Relaxed structures: Mg5Rh4In

Films of Mg5Rh4In with (110) faces were cut to different thicknesses. Each has the bulk's composition, and bare surfaces. Indices refer to the conventional cell of the ordered crystal (P4/mmm). The in-plane lattice was held at the bulk's, and all atoms relaxed.

The (110) surface of Mg5Rh4In (P4/mmm), 4.4 Å film, relaxed in r2SCAN:
20
Lattice="16.3776 0 0 0 4.4402 0 0 0 15.2124" pbc="T T F"
Mg 3.243 2.22 6.041
Mg 13.135 2.22 6.041
Mg 0 2.22 6.386
Mg 6.16 2.22 6.367
Mg 10.218 2.22 6.367
In 8.189 0 6.465
Rh 4.585 0 6.724
Rh 11.792 0 6.724
Rh 1.858 0 6.977
Rh 14.52 0 6.977
Rh 1.858 2.22 8.235
Rh 14.52 2.22 8.235
Rh 4.585 2.22 8.488
Rh 11.792 2.22 8.488
In 8.189 2.22 8.748
Mg 0 0 8.826
Mg 6.16 0 8.846
Mg 10.218 0 8.846
Mg 3.243 0 9.171
Mg 13.135 0 9.171

The (110) surface of Mg5Rh4In (P4/mmm), 4.4 Å film, relaxed in PBEsol:
20
Lattice="16.3616 0 0 0 4.4253 0 0 0 15.2124" pbc="T T F"
Mg 3.084 2.213 5.994
Mg 13.277 2.213 5.994
Mg 0 2.213 6.273
Mg 6.049 2.213 6.364
Mg 10.313 2.213 6.364
In 8.181 0 6.517
Rh 4.394 0 6.823
Rh 11.967 0 6.823
Rh 1.709 0 6.958
Rh 14.653 0 6.958
Rh 1.709 2.213 8.254
Rh 14.653 2.213 8.254
Rh 4.394 2.213 8.389
Rh 11.967 2.213 8.389
In 8.181 2.213 8.695
Mg 6.049 0 8.848
Mg 10.313 0 8.848
Mg 0 0 8.939
Mg 3.084 0 9.218
Mg 13.277 0 9.218

The (110) surface of Mg5Rh4In (P4/mmm), 6.6 Å film, relaxed in r2SCAN:
30
Lattice="16.3776 0 0 0 4.4402 0 0 0 17.4247" pbc="T T F"
In 8.189 0 6.254
Mg 6.069 2.22 6.421
Mg 10.309 2.22 6.421
Mg 0 2.22 6.49
Mg 3.074 2.22 6.503
Mg 13.303 2.22 6.503
Rh 1.55 0 6.641
Rh 4.63 0 6.582
Rh 11.748 0 6.582
Rh 14.828 0 6.641
Mg 0 0 8.712
Mg 3.1 0 8.712
Mg 6.098 0 8.712
Mg 10.279 0 8.712
Mg 13.277 0 8.712
Rh 1.528 2.22 8.712
Rh 4.675 2.22 8.712
In 8.189 2.22 8.712
Rh 11.702 2.22 8.712
Rh 14.85 2.22 8.712
Rh 1.55 0 10.784
Rh 4.63 0 10.843
Rh 11.748 0 10.843
Rh 14.828 0 10.784
Mg 0 2.22 10.934
Mg 3.074 2.22 10.921
Mg 13.303 2.22 10.921
Mg 6.069 2.22 11.004
Mg 10.309 2.22 11.004
In 8.189 0 11.171

The (110) surface of Mg5Rh4In (P4/mmm), 6.6 Å film, relaxed in PBEsol:
30
Lattice="16.3616 0 0 0 4.4253 0 0 0 17.4247" pbc="T T F"
In 8.181 0 6.272
Mg 6.043 2.213 6.414
Mg 10.319 2.213 6.414
Mg 0 2.213 6.47
Mg 3.056 2.213 6.489
Mg 13.306 2.213 6.489
Rh 1.54 0 6.65
Rh 4.598 0 6.607
Rh 11.764 0 6.607
Rh 14.822 0 6.65
Mg 0 0 8.712
Mg 3.081 0 8.712
Mg 6.094 0 8.712
Mg 10.267 0 8.712
Mg 13.28 0 8.712
Rh 1.515 2.213 8.712
Rh 4.656 2.213 8.712
In 8.181 2.213 8.712
Rh 11.705 2.213 8.712
Rh 14.847 2.213 8.712
Rh 1.54 0 10.775
Rh 4.598 0 10.817
Rh 11.764 0 10.817
Rh 14.822 0 10.775
Mg 3.056 2.213 10.936
Mg 13.306 2.213 10.936
Mg 0 2.213 10.955
Mg 6.043 2.213 11.011
Mg 10.319 2.213 11.011
In 8.181 0 11.153

The (110) surface of Mg5Rh4In (P4/mmm), 8.8 Å film, relaxed in r2SCAN:
40
Lattice="16.3776 0 0 0 4.4402 0 0 0 19.6371" pbc="T T F"
In 8.189 0 6.242
Mg 6.072 2.22 6.374
Mg 10.306 2.22 6.374
Mg 0 2.22 6.515
Mg 3.074 2.22 6.504
Mg 13.303 2.22 6.504
Rh 4.598 0 6.591
Rh 11.78 0 6.591
Rh 1.566 0 6.677
Rh 14.812 0 6.677
In 8.189 2.22 8.618
Mg 6.105 0 8.701
Mg 10.272 0 8.701
Rh 1.551 2.22 8.707
Rh 4.69 2.22 8.693
Rh 11.687 2.22 8.693
Rh 14.826 2.22 8.707
Mg 0 0 8.774
Mg 3.107 0 8.775
Mg 13.271 0 8.775
Rh 1.551 0 10.93
Rh 4.69 0 10.944
Rh 11.687 0 10.944
Rh 14.826 0 10.93
Mg 0 2.22 10.863
Mg 3.107 2.22 10.863
Mg 6.105 2.22 10.936
Mg 10.272 2.22 10.936
Mg 13.271 2.22 10.863
In 8.189 0 11.019
Rh 1.566 2.22 12.96
Rh 4.598 2.22 13.046
Rh 11.78 2.22 13.046
Rh 14.812 2.22 12.96
Mg 0 0 13.122
Mg 3.074 0 13.133
Mg 13.303 0 13.133
Mg 6.072 0 13.263
Mg 10.306 0 13.263
In 8.189 2.22 13.395

The (110) surface of Mg5Rh4In (P4/mmm), 8.8 Å film, relaxed in PBEsol:
40
Lattice="16.3616 0 0 0 4.4253 0 0 0 19.6371" pbc="T T F"
In 8.181 0 6.276
Mg 6.052 2.213 6.359
Mg 10.31 2.213 6.359
Mg 0 2.213 6.47
Mg 3.062 2.213 6.463
Mg 13.3 2.213 6.463
Rh 4.568 0 6.632
Rh 11.794 0 6.632
Rh 1.559 0 6.719
Rh 14.802 0 6.719
In 8.181 2.213 8.608
Mg 6.097 0 8.722
Mg 10.265 0 8.722
Rh 1.543 2.213 8.673
Rh 4.674 2.213 8.673
Rh 11.688 2.213 8.673
Rh 14.818 2.213 8.673
Mg 0 0 8.807
Mg 3.097 0 8.807
Mg 13.265 0 8.807
Mg 0 2.213 10.83
Mg 3.097 2.213 10.83
Mg 13.265 2.213 10.83
Mg 6.097 2.213 10.915
Mg 10.265 2.213 10.915
Rh 1.543 0 10.964
Rh 4.674 0 10.964
In 8.181 0 11.029
Rh 11.688 0 10.964
Rh 14.818 0 10.964
Rh 1.559 2.213 12.918
Rh 14.802 2.213 12.918
Rh 4.568 2.213 13.005
Rh 11.794 2.213 13.005
Mg 0 0 13.167
Mg 3.062 0 13.174
Mg 13.3 0 13.174
Mg 6.052 0 13.278
Mg 10.31 0 13.278
In 8.181 2.213 13.361
